Computed properties of LiRhCuBi (F-43m)

LiRhCuBi was modelled from LiRhPdBi (F-43m; itself made from LiPd2Sn by substitution) by replacing Pd by Cu.

The geometry is from PBEsol (GPAW, 550 eV cutoff) under symmetry constraints. Values from the machine-learned potential PET-OMAD-S and PBE (VASP) follow a separate relaxation.

Computing times, on virtual CPUs of a shared server
Method | k-points | One run
PBEsol (GPAW) | 10×10×10 | 53 s on 2 CPUs
PBE (VASP) | 10×10×10 | not given
PET-OMAD-S | n/a | under 1 s on 1 CPU
One run is the wall time to compute the 4-atom cell from scratch, at fixed geometry with those k-points, plus any analysis of its bands, orbitals and charges, which differs between methods.

A machine-learned potential finds that this structure, once disturbed, distorts and gains at least 56 meV per atom. The density of states is a broadened average over interpolated bands, and can be 20% or more from the value at the Fermi level itself. The Fermi velocity is from interpolated bands, which at times puts it 10 to 20% too low.

The crystal is cubic (F-43m). Its primitive cell in JSON:
{"lattice_angstrom": [[0.0, 3.1617, 3.1617], [3.1617, 0.0, 3.1617], [3.1617, 3.1617, 0.0]], "species": ["Li", "Rh", "Cu", "Bi"], "fractional": [[0.5, 0.5, 0.5], [0.25, 0.25, 0.25], [0.75, 0.75, 0.75], [0.0, 0.0, 0.0]]}

At 0 K, PET-OMAD-S finds it unstable against strain.

Formation energy (eV/atom): PBEsol gives −0.069, PET-OMAD-S gives −0.079, PBE gives −0.067
Volume per atom (Å³): PBEsol gives 15.80, PET-OMAD-S gives 15.65, PBE gives 16.55
Density of states at E_F (states/eV per atom): PBEsol gives 0.59, PBE gives 0.64
Mean Fermi velocity (10⁵ m/s): PBEsol gives 5.3, PBE gives 4.7

It has no band gap in PBEsol, and the states at the Fermi level are mainly Rh d.